Computed properties of MgZr2Ge (P4/mmm)

This crystal was modelled from MgZr2Ga (P4/mmm) by replacing Ga by Ge.

r2SCAN: meta-GGA DFT (our DFT code), gave the structure
HSE06: hybrid DFT (our DFT code), relaxed for itself

Computing times, on virtual CPUs of a shared AMD EPYC server
Method | k-points | One run
r2SCAN (our DFT code) | 9×9×10 | 40 s on 1 CPU
MS2 (VASP) | 9×9×10 | not given
HSE06 (our DFT code) | 7×7×8 | 55 s on 2 CPUs
One run is the wall time to compute the 4-atom cell from scratch, at fixed geometry with those k-points, plus any analysis of its bands, orbitals and charges, which differs between methods.

The plasma energy is the unscreened one, from the bands' slopes on the Fermi surface, which was sampled on a fine grid of its own, and not on the k-mesh. It is not the plasmon's energy, which is shifted by transitions between bands. Among metals that have been measured, Drude fits to optical data mostly come within 10% of such values for simple and noble metals. They are up to about 40% lower for transition metals and their compounds, and lower still for strongly correlated ones. The mean over directions is a root mean square. The product ρλ of resistivity and mean free path follows from the Fermi surface alone, which was sampled on a fine grid of its own, and not on the k-mesh. It assumes one mean free path λ for all electrons, and gives neither ρ nor λ by itself. The smaller it is, the less resistivity a thin film's or wire's surfaces add. As a guide to real films it is rough: among metals that have been measured, fits to resistivity against thickness match it for some, and are larger for most, at times tenfold. The mean over directions is a harmonic one. HSE06 tends to make a metal's bands too wide and its moments too large, so a GGA is often nearer to measurement.

Property | Method and value
Formation energy (eV/atom) | r2SCAN gives −0.331, HSE06 gives −0.322
Volume per atom (Å³) | r2SCAN gives 19.72, HSE06 gives 19.65
Drude plasma energy (mean over directions), in eV | r2SCAN gives 4.79
Resistivity times mean free path, ρλ (mean over directions), in 10⁻¹⁶ Ω m² | r2SCAN gives 10.8

It has no band gap in r2SCAN, and the states at the Fermi level are mainly Zr d. It has none in HSE06 either.

At 0 K, PBEsol in our DFT code finds an imaginary vibration in a supercell of 864 atoms, which may only come from too few k-points, though SG4 in the program VASP finds no imaginary vibration at the zone centre.

{"space_group": "P4/mmm (No. 123)", "abc_angstrom": [4.303, 4.303, 4.261], "angles": [90, 90, 90], "sites": [["Mg", "1a", 0, 0, 0], ["Ge", "1c", 0.5, 0.5, 0], ["Zr", "2e", 0, 0.5, 0.5]]}